Crystal record: Be2SnSiN4 (Ama2)

Be2SnSiN4 was built from Be2SnSiN4 (I-4; itself made from MgSiN2 by substitution) by rearranging the Be and Si atoms into a pattern of space group Ama2.

Method
The geometry is from LDA (GPAW, 850 eV cutoff) under symmetry constraints. Single-point runs followed with the hybrid HSE06@PBE (GPAW). Values from the machine-learned potential SevenNet-0+D3(BJ) follow a separate relaxation.

Computing times, on virtual CPUs of a shared server
Method | k-points | One run
LDA (GPAW) | 6×6×5 | 3.5 min on 4 CPUs
r2SCAN (VASP) | 6×6×5 | not given
HSE06@PBE (GPAW) | 3×3×3 | 2.6 min on 4 CPUs
SevenNet-0+D3(BJ) | n/a | under 1 s on 1 CPU
One run is the wall time to compute the 16-atom cell from scratch, at fixed geometry with those k-points, plus any analysis of its bands, orbitals and charges, which differs between methods.

Structure
{"space_group": "Ama2 (No. 40)", "abc_angstrom": [5.941, 5.982, 8.483], "angles": [90, 90, 90], "sites": [["Be", "4a", 0, 0, 0.0055], ["Si", "4a", 0, 0, 0.4958], ["Be", "4b", 0.75, 0.2395, 0.2504], ["N", "8c", 0.5262, 0.2451, 0.3869], ["N", "4b", 0.25, 0.0211, 0.6157], ["N", "4b", 0.75, 0.034, 0.1111], ["Sn", "4b", 0.25, 0.233, 0.2477]]}

Be has 4 N at 1.71 to 1.83 Å; Si has 4 N at 1.74 to 1.80 Å; Sn has 4 N at 1.97 to 2.06 Å.

Properties
Band gap (eV): LDA gives 2.39, HSE06@PBE gives 3.74
Formation energy (eV/atom): LDA gives −0.951, SevenNet-0+D3(BJ) gives −0.820
Volume per atom (Å³): LDA gives 9.42, SevenNet-0+D3(BJ) gives 9.58
Bulk modulus (GPa): SevenNet-0+D3(BJ) gives 192
Harmonic-mean hole mass (m_e): LDA gives 0.67

In LDA the gap is direct in this ordered cell; the valence edge is mainly N p.

Stability
At 0 K, SevenNet-0+D3(BJ) finds no imaginary vibration in a supercell of 64 atoms. In LDA another ordering, of space group I-42m, lies 96 meV/atom lower.